Magnetic moments of Cu2NiF5 (C2/c)

The starting structure is that of Li2FeF5 (C2/c), with Fe replaced by Ni, and Li replaced by Cu.

Method
VASP relaxed the atoms and the lattice in PBE+U, with PBE PAW potentials (F, Ni_pv, Cu), a 520 eV cutoff, Gaussian smearing of 0.05 eV, U = 6.2 eV on Ni d and 5×5×3 k-points along the computed cell's own vectors. r2SCAN was run once at that geometry, with no U, from the same starting spins. The spins are collinear and spin–orbit coupling is left out, so no moment has an orbital part. An atom's moment is the part within a sphere round it, so the atoms' moments needn't add up to the cell's. In a test, such moments on V to Ni lay typically 0.2 to 0.4 μB from measured ordered moments. In a test, a search of spin orders like the one below ended with antiparallel spins for three in four known antiferromagnets, and with parallel ones for seven in eight ferromagnets.

Computing times, on virtual CPUs of a shared server
Method | k-points | Work | Runs | Total CPU time
PBE+U (VASP) | 5×5×3 | 1 cell of 16 atoms, relaxed | 10 | 13 h
r2SCAN (VASP) | 5×5×3 | 1 cell of 16 atoms, fixed geometry | 1 | 92 min
A total includes any relaxation, mostly from another method's geometry, and further runs for band edges, spin states, other properties or references, whose cells and meshes can differ.

In a metal, r2SCAN tends to overstate moments. The PBE+U formation energy is against the pure elements, each relaxed by the same method but with no U on Ni. It includes the fitted corrections of Wang et al. (2021) that the Materials Project uses: −0.462 eV for each F and −2.541 eV for each Ni. In a test on known compounds, such values lay typically 0.05 eV per atom from measured enthalpies, and over 0.18 in one case of ten. It doesn't show whether the crystal is stable against other compounds.

Results
Net spin moment of the 16-atom cell: PBE+U gives 6.00 μB, r2SCAN gives 6.00 μB
Formation energy: PBE+U gives −1.851 eV/atom
Volume: PBE+U gives 12.08 Å³ per atom

In PBE+U the state given has parallel spins, and no gap or one of under 0.1 eV. Its spins started with sizes of 1 μB on Ni and 1 μB on Cu. The crystal was first relaxed from a start with parallel spins, and two other patterns of signs were then tried at that geometry. The first state is the one given. The nearest other had antiparallel spins that cancel, and lay 23 meV per atom of Cu or Ni above it. An order that wasn't tried may lie lower. The relaxation kept the symmetry of the atoms and their starting spins. Any distortions of under 0.02 Å were then averaged out.

Structure
The crystal is monoclinic (C2/c). Its 16-atom cell in JSON:
{"lattice_angstrom": [[5.3198, -2.6251, 0.1615], [5.3198, 2.6251, 0.1615], [-2.6162, 0.0, 6.8425]], "species": ["F", "F", "F", "F", "F", "F", "F", "F", "F", "F", "Ni", "Ni", "Cu", "Cu", "Cu", "Cu"], "fractional": [[0.2238, 0.5684, 0.0184], [0.5684, 0.2238, 0.5184], [0.9978, 0.6578, 0.3593], [0.3422, 0.0022, 0.1407], [0.6578, 0.9978, 0.8593], [0.0022, 0.3422, 0.6407], [0.4316, 0.7762, 0.4816], [0.8259, 0.1741, 0.25], [0.7762, 0.4316, 0.9816], [0.1741, 0.8259, 0.75], [0.0, 0.0, 0.5], [0.0, 0.0, 0.0], [0.3675, 0.3631, 0.2484], [0.3631, 0.3675, 0.7484], [0.6369, 0.6325, 0.2516], [0.6325, 0.6369, 0.7516]]}

Spin moments in μB, in the same order of atoms:
PBE+U: 0.06 0.06 0.05 0.05 0.05 0.05 0.06 0.06 0.06 0.06 1.84 1.84 0.42 0.42 0.42 0.42
r2SCAN: 0.07 0.07 0.06 0.06 0.06 0.06 0.07 0.08 0.07 0.08 1.75 1.75 0.44 0.44 0.44 0.44